Relaxed structures: KScTi2O6

In KScTi2O6, one Sc atom in 4 was replaced by Ca, Cd or Sn. All runs used one cell of 40 atoms, in which the atoms and the lattice relaxed.

KScTi2O6 (C2/c), relaxed in r2SCAN:
{"group": "C2/c", "cell": {"a": 9.296, "b": 11.629, "c": 6.381, "beta": 113.42}, "sites": [["K", "4e", 0, 0.1067, 0.25], ["O", "8f", 0.0865, 0.2856, 0.0437], ["O", "8f", 0.1163, 0.4633, 0.4442], ["O", "8f", 0.1465, 0.0896, 0.7102], ["Sc", "4e", 0, 0.2019, 0.75], ["Ti", "8f", 0.1425, 0.4254, 0.1667]]}

Ca substituting for Sc in KScTi2O6 (C2/c), 1 in 4, spin-polarized, relaxed in r2SCAN:
{"group": "C2", "cell": {"a": 12.496, "b": 11.624, "c": 9.301, "beta": 108.4}, "sites": [["Ca", "2a", 0, 0.162, 0], ["K", "2a", 0, 0.4801, 0], ["K", "2b", 0, 0.984, 0.5], ["K", "4c", 0.2473, 0.2656, 0.2672], ["O", "4c", 0.0191, 0.7824, 0.6689], ["O", "4c", 0.0272, 0.2966, 0.1744], ["O", "4c", 0.0813, 0.8547, 0.9749], ["O", "4c", 0.0989, 0.3362, 0.482], ["O", "4c", 0.1002, 0.1577, 0.702], ["O", "4c", 0.1133, 0.6625, 0.182], ["O", "4c", 0.1428, 0.5885, 0.5511], ["O", "4c", 0.1471, 0.4169, 0.7642], ["O", "4c", 0.1585, 0.9079, 0.2704], ["O", "4c", 0.1765, 0.0931, 0.0765], ["O", "4c", 0.2265, 0.9671, 0.5809], ["O", "4c", 0.2339, 0.4493, 0.0882], ["Sc", "2b", 0, 0.6719, 0.5], ["Sc", "4c", 0.2438, 0.0717, 0.7556], ["Ti", "4c", 0.0379, 0.301, 0.6859], ["Ti", "4c", 0.0495, 0.799, 0.1893], ["Ti", "4c", 0.2047, 0.4486, 0.5628], ["Ti", "4c", 0.2174, 0.9522, 0.0762]]}

Ca substituting for Sc in KScTi2O6 (C2/c), 1 in 4, spin-polarized, relaxed in PBEsol:
{"group": "C2", "cell": {"a": 12.469, "b": 11.585, "c": 9.25, "beta": 108.25}, "sites": [["Ca", "2a", 0, 0.1629, 0], ["K", "2a", 0, 0.4798, 0], ["K", "2b", 0, 0.9839, 0.5], ["K", "4c", 0.2471, 0.2658, 0.2666], ["O", "4c", 0.0196, 0.7829, 0.6692], ["O", "4c", 0.0273, 0.2967, 0.1745], ["O", "4c", 0.0831, 0.8539, 0.9753], ["O", "4c", 0.0984, 0.3366, 0.4819], ["O", "4c", 0.1006, 0.1575, 0.7012], ["O", "4c", 0.1127, 0.6618, 0.1817], ["O", "4c", 0.1426, 0.589, 0.5521], ["O", "4c", 0.1481, 0.4163, 0.7647], ["O", "4c", 0.1584, 0.9075, 0.2706], ["O", "4c", 0.175, 0.0931, 0.0765], ["O", "4c", 0.2264, 0.9672, 0.5806], ["O", "4c", 0.2336, 0.4495, 0.0887], ["Sc", "2b", 0, 0.6727, 0.5], ["Sc", "4c", 0.2441, 0.072, 0.7551], ["Ti", "4c", 0.0387, 0.3011, 0.6853], ["Ti", "4c", 0.0491, 0.7991, 0.1875], ["Ti", "4c", 0.2043, 0.4487, 0.5639], ["Ti", "4c", 0.216, 0.9515, 0.0759]]}

Cd substituting for Sc in KScTi2O6 (C2/c), 1 in 4, spin-polarized, relaxed in r2SCAN:
{"group": "C2", "cell": {"a": 12.449, "b": 11.672, "c": 9.322, "beta": 109.49}, "sites": [["Cd", "2a", 0, 0.1681, 0], ["K", "2a", 0, 0.4813, 0], ["K", "2b", 0, 0.9818, 0.5], ["K", "4c", 0.25, 0.7678, 0.7502], ["O", "4c", 0.0189, 0.7855, 0.6658], ["O", "4c", 0.0284, 0.2947, 0.1767], ["O", "4c", 0.0963, 0.8375, 0.9797], ["O", "4c", 0.0983, 0.3385, 0.4844], ["O", "4c", 0.1015, 0.1597, 0.6938], ["O", "4c", 0.1051, 0.6615, 0.191], ["O", "4c", 0.1455, 0.5886, 0.5605], ["O", "4c", 0.1522, 0.4103, 0.7697], ["O", "4c", 0.1526, 0.9119, 0.267], ["O", "4c", 0.1614, 0.0878, 0.0709], ["O", "4c", 0.2291, 0.9657, 0.5807], ["O", "4c", 0.2315, 0.4659, 0.0858], ["Sc", "2b", 0, 0.6735, 0.5], ["Sc", "4c", 0.2486, 0.0772, 0.7471], ["Ti", "4c", 0.0391, 0.3002, 0.6835], ["Ti", "4c", 0.0417, 0.8, 0.184], ["Ti", "4c", 0.2082, 0.4498, 0.5681], ["Ti", "4c", 0.211, 0.9452, 0.0683]]}

Cd substituting for Sc in KScTi2O6 (C2/c), 1 in 4, spin-polarized, relaxed in PBEsol:
{"group": "C2", "cell": {"a": 12.44, "b": 11.627, "c": 9.269, "beta": 109.22}, "sites": [["Cd", "2a", 0, 0.168, 0], ["K", "2a", 0, 0.4806, 0], ["K", "2b", 0, 0.9818, 0.5], ["K", "4c", 0.2494, 0.2669, 0.2494], ["O", "4c", 0.0196, 0.7852, 0.6666], ["O", "4c", 0.0281, 0.2949, 0.1771], ["O", "4c", 0.0947, 0.8393, 0.9796], ["O", "4c", 0.097, 0.3394, 0.4828], ["O", "4c", 0.1032, 0.1599, 0.6933], ["O", "4c", 0.1054, 0.6606, 0.1892], ["O", "4c", 0.1454, 0.5896, 0.5599], ["O", "4c", 0.1525, 0.4115, 0.7686], ["O", "4c", 0.1539, 0.9102, 0.2689], ["O", "4c", 0.1605, 0.0884, 0.0711], ["O", "4c", 0.2291, 0.9652, 0.5811], ["O", "4c", 0.2302, 0.4631, 0.0856], ["Sc", "2b", 0, 0.6739, 0.5], ["Sc", "4c", 0.2491, 0.0758, 0.7491], ["Ti", "4c", 0.041, 0.3007, 0.6834], ["Ti", "4c", 0.0431, 0.7998, 0.1837], ["Ti", "4c", 0.2075, 0.4502, 0.5683], ["Ti", "4c", 0.2101, 0.947, 0.0684]]}

Sn substituting for Sc in KScTi2O6 (C2/c), 1 in 4, spin-polarized, relaxed in r2SCAN:
{"group": "C2", "cell": {"a": 12.534, "b": 11.542, "c": 9.251, "beta": 109.45}, "sites": [["K", "2a", 0, 0.4767, 0], ["K", "2b", 0, 0.9846, 0.5], ["K", "4c", 0.2499, 0.2676, 0.2574], ["O", "4c", 0.0163, 0.7899, 0.6664], ["O", "4c", 0.0213, 0.2744, 0.164], ["O", "4c", 0.0951, 0.8479, 0.9787], ["O", "4c", 0.0967, 0.3362, 0.479], ["O", "4c", 0.1037, 0.1577, 0.6884], ["O", "4c", 0.1049, 0.6652, 0.1849], ["O", "4c", 0.1434, 0.59, 0.5605], ["O", "4c", 0.1476, 0.4095, 0.7697], ["O", "4c", 0.1578, 0.9163, 0.2675], ["O", "4c", 0.1704, 0.098, 0.0567], ["O", "4c", 0.2233, 0.4555, 0.0862], ["O", "4c", 0.2322, 0.9678, 0.5835], ["Sc", "2b", 0, 0.6771, 0.5], ["Sc", "4c", 0.2485, 0.577, 0.2446], ["Sn", "2a", 0, 0.1512, 0], ["Ti", "4c", 0.0401, 0.2963, 0.6843], ["Ti", "4c", 0.0443, 0.8063, 0.1824], ["Ti", "4c", 0.2056, 0.4503, 0.565], ["Ti", "4c", 0.2162, 0.9492, 0.0653]]}

Sn substituting for Sc in KScTi2O6 (C2/c), 1 in 4, spin-polarized, relaxed in PBEsol:
{"group": "C2", "cell": {"a": 12.511, "b": 11.516, "c": 9.211, "beta": 109.17}, "sites": [["K", "2a", 0, 0.4782, 0], ["K", "2b", 0, 0.9842, 0.5], ["K", "4c", 0.2499, 0.7675, 0.7429], ["O", "4c", 0.0167, 0.7893, 0.6666], ["O", "4c", 0.0225, 0.2782, 0.1662], ["O", "4c", 0.0946, 0.8473, 0.9785], ["O", "4c", 0.0965, 0.3365, 0.4802], ["O", "4c", 0.1036, 0.1573, 0.6893], ["O", "4c", 0.1059, 0.6645, 0.1851], ["O", "4c", 0.1432, 0.5902, 0.561], ["O", "4c", 0.1489, 0.4094, 0.7696], ["O", "4c", 0.1575, 0.9155, 0.2678], ["O", "4c", 0.1687, 0.0968, 0.0577], ["O", "4c", 0.2233, 0.4553, 0.086], ["O", "4c", 0.2319, 0.9675, 0.5832], ["Sc", "2b", 0, 0.6769, 0.5], ["Sc", "4c", 0.249, 0.5762, 0.2448], ["Sn", "2a", 0, 0.155, 0], ["Ti", "4c", 0.0411, 0.297, 0.6827], ["Ti", "4c", 0.045, 0.8056, 0.1821], ["Ti", "4c", 0.2053, 0.4502, 0.566], ["Ti", "4c", 0.2151, 0.9483, 0.0657]]}
